Relaxed structures: Ta3Nb3Ge2

A uniaxial stress strained Ta3Nb3Ge2 along [0001]. Positive strain is tensile. Indices refer to the conventional cell of the ordered crystal (R32). On the cubic axes of the simpler crystal in which Nb and Ta aren't told apart, [0001] is of the type <111>. The atoms and the rest of the lattice relaxed, so that the only stress is the imposed one.

Ta3Nb3Ge2 (R32), -1.5% uniaxial strain along [0001], relaxed in PBEsol (GPAW):
{"group": "R32", "cell": {"a": 7.268, "c": 8.719}, "sites": [["Ge", "6c", 0, 0, 0.2488], ["Nb", "9d", 0, 0.2531, 0], ["Ta", "9e", 0, 0.7486, 0.5]]}

Ta3Nb3Ge2 (R32), -0.75% uniaxial strain along [0001], relaxed in PBEsol (GPAW):
{"group": "R32", "cell": {"a": 7.247, "c": 8.786}, "sites": [["Ge", "6c", 0, 0, 0.2486], ["Nb", "9d", 0, 0.2519, 0], ["Ta", "9e", 0, 0.7499, 0.5]]}

Ta3Nb3Ge2 (R32), +0.75% uniaxial strain along [0001], relaxed in PBEsol (GPAW):
{"group": "R32", "cell": {"a": 7.207, "c": 8.918}, "sites": [["Ge", "6c", 0, 0, 0.2484], ["Nb", "9d", 0, 0.2501, 0], ["Ta", "9e", 0, 0.7518, 0.5]]}

Ta3Nb3Ge2 (R32), +1.5% uniaxial strain along [0001], relaxed in PBEsol (GPAW):
{"group": "R32", "cell": {"a": 7.188, "c": 8.985}, "sites": [["Ge", "6c", 0, 0, 0.2484], ["Nb", "9d", 0, 0.2492, 0], ["Ta", "9e", 0, 0.7528, 0.5]]}

Ta3Nb3Ge2 (R32), +1.5% uniaxial strain along [0001], other dimensions held, relaxed in PBEsol (GPAW):
{"group": "R32", "cell": {"a": 7.227, "c": 8.985}, "sites": [["Ge", "6c", 0, 0, 0.2484], ["Nb", "9d", 0, 0.2495, 0], ["Ta", "9e", 0, 0.7526, 0.5]]}
